Relaxed structures: Ag5Al

In Ag5Al, one Al atom in 4 was replaced by Si, Zn or Ge. All runs used one cell of 24 atoms, in which the atoms and the lattice relaxed.

Ag5Al (Pmmn), relaxed in r2SCAN (doubtful: the k-mesh, or the interpolation on it, may be too coarse):
{"group": "Pmmn", "origin": 2, "cell": {"a": 3.915, "b": 8.904, "c": 5.812}, "sites": [["Ag", "2a", 0.25, 0.25, 0.1257], ["Ag", "4e", 0.25, 0.5855, 0.6209], ["Ag", "4e", 0.25, 0.5878, 0.1293], ["Al", "2a", 0.25, 0.25, 0.622]]}

Ag5Al (Pmmn), relaxed in PBEsol (doubtful: the k-mesh, or the interpolation on it, may be too coarse):
{"group": "Pmmn", "origin": 2, "cell": {"a": 3.886, "b": 8.79, "c": 5.759}, "sites": [["Ag", "2a", 0.25, 0.25, 0.1269], ["Ag", "4e", 0.25, 0.5851, 0.6214], ["Ag", "4e", 0.25, 0.5879, 0.1285], ["Al", "2a", 0.25, 0.25, 0.6236]]}

Ag5Al (Pmmn), relaxed in HSE06 (doubtful: the k-mesh, or the interpolation on it, may be too coarse):
{"group": "Pmmn", "origin": 2, "cell": {"a": 3.932, "b": 8.979, "c": 5.856}, "sites": [["Ag", "2a", 0.25, 0.25, 0.126], ["Ag", "4e", 0.25, 0.5857, 0.6206], ["Ag", "4e", 0.25, 0.5879, 0.1295], ["Al", "2a", 0.25, 0.25, 0.6222]]}

Si substituting for Al in Ag5Al (Pmmn), 1 in 4, relaxed in r2SCAN (doubtful: the k-mesh, or the interpolation on it, may be too coarse):
{"group": "Amm2", "cell": {"a": 8.801, "b": 7.96, "c": 11.561}, "sites": [["Ag", "2b", 0.5, 0, 0.1898], ["Ag", "2b", 0.5, 0, 0.6834], ["Ag", "4c", 0.162, 0, 0.6844], ["Ag", "4c", 0.1626, 0, 0.1868], ["Ag", "4c", 0.1646, 0, 0.9399], ["Ag", "4c", 0.1657, 0, 0.4389], ["Ag", "4d", 0, 0.249, 0.8131], ["Ag", "8f", 0.3342, 0.2486, 0.0608], ["Ag", "8f", 0.3375, 0.2478, 0.8144], ["Al", "2b", 0.5, 0, 0.4378], ["Al", "4d", 0, 0.2475, 0.0611], ["Si", "2b", 0.5, 0, 0.9401]]}

Si substituting for Al in Ag5Al (Pmmn), 1 in 4, relaxed in PBEsol (doubtful: the k-mesh, or the interpolation on it, may be too coarse):
{"group": "Amm2", "cell": {"a": 8.711, "b": 7.875, "c": 11.444}, "sites": [["Ag", "2b", 0.5, 0, 0.1893], ["Ag", "2b", 0.5, 0, 0.6833], ["Ag", "4c", 0.1623, 0, 0.6846], ["Ag", "4c", 0.1628, 0, 0.1872], ["Ag", "4c", 0.1647, 0, 0.9398], ["Ag", "4c", 0.166, 0, 0.4388], ["Ag", "4d", 0, 0.2491, 0.8134], ["Ag", "8f", 0.3344, 0.248, 0.0607], ["Ag", "8f", 0.3376, 0.2473, 0.8142], ["Al", "2b", 0.5, 0, 0.4377], ["Al", "4d", 0, 0.2477, 0.0615], ["Si", "2b", 0.5, 0, 0.9393]]}

Si substituting for Al in Ag5Al (Pmmn), 1 in 4, relaxed in HSE06 (doubtful: the k-mesh, or the interpolation on it, may be too coarse):
{"group": "Amm2", "cell": {"a": 8.914, "b": 7.919, "c": 11.704}, "sites": [["Ag", "2b", 0.5, 0, 0.1909], ["Ag", "2b", 0.5, 0, 0.6821], ["Ag", "4c", 0.1619, 0, 0.6836], ["Ag", "4c", 0.1626, 0, 0.1872], ["Ag", "4c", 0.1639, 0, 0.9404], ["Ag", "4c", 0.1656, 0, 0.439], ["Ag", "4d", 0, 0.2486, 0.8132], ["Ag", "8f", 0.3353, 0.2474, 0.0604], ["Ag", "8f", 0.3381, 0.2462, 0.8147], ["Al", "2b", 0.5, 0, 0.4372], ["Al", "4d", 0, 0.2471, 0.0613], ["Si", "2b", 0.5, 0, 0.9401]]}

Zn substituting for Al in Ag5Al (Pmmn), 1 in 4, relaxed in r2SCAN (doubtful: the k-mesh, or the interpolation on it, may be too coarse):
{"group": "Amm2", "cell": {"a": 8.55, "b": 8.229, "c": 11.495}, "sites": [["Ag", "2b", 0.5, 0, 0.1854], ["Ag", "2b", 0.5, 0, 0.6867], ["Ag", "4c", 0.1632, 0, 0.6871], ["Ag", "4c", 0.1634, 0, 0.1852], ["Ag", "4c", 0.1669, 0, 0.4391], ["Ag", "4c", 0.1677, 0, 0.939], ["Ag", "4d", 0, 0.2496, 0.314], ["Ag", "8f", 0.3328, 0.2492, 0.5608], ["Ag", "8f", 0.3371, 0.2493, 0.3138], ["Al", "2b", 0.5, 0, 0.4378], ["Al", "4d", 0, 0.25, 0.0623], ["Zn", "2b", 0.5, 0, 0.9381]]}

Zn substituting for Al in Ag5Al (Pmmn), 1 in 4, relaxed in PBEsol (doubtful: the k-mesh, or the interpolation on it, may be too coarse):
{"group": "Amm2", "cell": {"a": 8.465, "b": 8.14, "c": 11.379}, "sites": [["Ag", "2b", 0.5, 0, 0.1851], ["Ag", "2b", 0.5, 0, 0.6859], ["Ag", "4c", 0.1634, 0, 0.6871], ["Ag", "4c", 0.1636, 0, 0.186], ["Ag", "4c", 0.1673, 0, 0.439], ["Ag", "4c", 0.1679, 0, 0.9389], ["Ag", "4d", 0, 0.2498, 0.3145], ["Ag", "8f", 0.3326, 0.2495, 0.5609], ["Ag", "8f", 0.337, 0.2495, 0.3135], ["Al", "2b", 0.5, 0, 0.4371], ["Al", "4d", 0, 0.2496, 0.0628], ["Zn", "2b", 0.5, 0, 0.9376]]}

Zn substituting for Al in Ag5Al (Pmmn), 1 in 4, relaxed in HSE06 (doubtful: the k-mesh, or the interpolation on it, may be too coarse):
{"group": "Amm2", "cell": {"a": 8.609, "b": 8.295, "c": 11.579}, "sites": [["Ag", "2b", 0.5, 0, 0.1853], ["Ag", "2b", 0.5, 0, 0.686], ["Ag", "4c", 0.163, 0, 0.6873], ["Ag", "4c", 0.1632, 0, 0.1853], ["Ag", "4c", 0.1669, 0, 0.4393], ["Ag", "4c", 0.1672, 0, 0.9393], ["Ag", "4d", 0, 0.2495, 0.3143], ["Ag", "8f", 0.3324, 0.2489, 0.5607], ["Ag", "8f", 0.337, 0.2489, 0.3136], ["Al", "2b", 0.5, 0, 0.4373], ["Al", "4d", 0, 0.2499, 0.5627], ["Zn", "2b", 0.5, 0, 0.9379]]}

Ge substituting for Al in Ag5Al (Pmmn), 1 in 4, relaxed in r2SCAN (doubtful: the k-mesh, or the interpolation on it, may be too coarse):
{"group": "Amm2", "cell": {"a": 8.8, "b": 8.02, "c": 11.56}, "sites": [["Ag", "2b", 0.5, 0, 0.1888], ["Ag", "2b", 0.5, 0, 0.6845], ["Ag", "4c", 0.1619, 0, 0.6863], ["Ag", "4c", 0.1621, 0, 0.1852], ["Ag", "4c", 0.1638, 0, 0.9393], ["Ag", "4c", 0.1641, 0, 0.4392], ["Ag", "4d", 0, 0.2499, 0.8127], ["Ag", "8f", 0.3318, 0.2479, 0.5617], ["Ag", "8f", 0.3358, 0.2475, 0.3136], ["Al", "2b", 0.5, 0, 0.4388], ["Al", "4d", 0, 0.2479, 0.0611], ["Ge", "2b", 0.5, 0, 0.9391]]}

Ge substituting for Al in Ag5Al (Pmmn), 1 in 4, relaxed in PBEsol (doubtful: the k-mesh, or the interpolation on it, may be too coarse):
{"group": "Amm2", "cell": {"a": 8.704, "b": 7.942, "c": 11.436}, "sites": [["Ag", "2b", 0.5, 0, 0.1879], ["Ag", "2b", 0.5, 0, 0.6843], ["Ag", "4c", 0.1622, 0, 0.6866], ["Ag", "4c", 0.1624, 0, 0.1857], ["Ag", "4c", 0.164, 0, 0.9393], ["Ag", "4c", 0.1645, 0, 0.4391], ["Ag", "4d", 0, 0.2499, 0.8132], ["Ag", "8f", 0.3319, 0.2483, 0.5616], ["Ag", "8f", 0.3359, 0.248, 0.3133], ["Al", "2b", 0.5, 0, 0.4383], ["Al", "4d", 0, 0.2482, 0.0617], ["Ge", "2b", 0.5, 0, 0.9383]]}

Ge substituting for Al in Ag5Al (Pmmn), 1 in 4, relaxed in HSE06 (doubtful: the k-mesh, or the interpolation on it, may be too coarse):
{"group": "Amm2", "cell": {"a": 8.897, "b": 8.015, "c": 11.675}, "sites": [["Ag", "2b", 0.5, 0, 0.1883], ["Ag", "2b", 0.5, 0, 0.6844], ["Ag", "4c", 0.1616, 0, 0.686], ["Ag", "4c", 0.1619, 0, 0.1853], ["Ag", "4c", 0.1638, 0, 0.9396], ["Ag", "4c", 0.1639, 0, 0.4394], ["Ag", "4d", 0, 0.2497, 0.813], ["Ag", "8f", 0.3325, 0.2482, 0.5614], ["Ag", "8f", 0.3362, 0.2479, 0.3137], ["Al", "2b", 0.5, 0, 0.4383], ["Al", "4d", 0, 0.2477, 0.0614], ["Ge", "2b", 0.5, 0, 0.9387]]}
